Monoclinic Cu3In2AlO6 from first principles

The starting structure is that of CuInO2 (R-3m), with 1/3 of the In replaced by Al in one ordered arrangement.

How was it computed?
Structure relaxed by PBEsol in the program GPAW. Also run on that structure: r2SCAN (VASP). Relaxed separately: the machine-learned potential MACE-MPA-0.

Computing times, on virtual CPUs of a shared server
Method | k-points | One run
PBEsol (GPAW) | 8×8×4 | 4.9 min on 8 CPUs
r2SCAN (VASP) | 8×8×4 | not given
MACE-MPA-0 | n/a | under 1 s on 1 CPU
One run is the wall time to compute the 12-atom cell from scratch, at fixed geometry with those k-points, plus any analysis of its bands, orbitals and charges, which differs between methods.

Where are the atoms?
Monoclinic, C2/m (No. 12), with a = 14.882 Å, b = 3.127 Å, c = 6.751 Å, β = 109.0°
O 4i (0.4183, 0, 0.509), 4i (0.0609, 0, 0.797), 4i (0.7341, 0, 0.159)
Al 2c (0, 0, 1/2)
Cu 2a (0, 0, 0), 4i (0.6543, 0, 0.317)
In 4i (0.3361, 0, 0.178)

Al has 6 O at 1.92 to 1.99 Å; In has 6 O at 2.15 to 2.18 Å.

What does the calculation predict?
Band gap (eV): PBEsol gives 0.77, r2SCAN gives 1.10
Formation energy (eV/atom): PBEsol gives −1.417, MACE-MPA-0 gives −1.538
Volume per atom (Å³): PBEsol gives 12.38, MACE-MPA-0 gives 12.95
Bulk modulus (GPa): MACE-MPA-0 gives 131
Harmonic-mean electron mass (m_e): PBEsol gives 0.525

In PBEsol the gap is indirect; the valence edge is mainly Cu d; the conduction edge is mainly Cu d and O s.

What is known of its stability?
At 0 K, MACE-MPA-0 finds no imaginary vibration in a supercell of 24 atoms.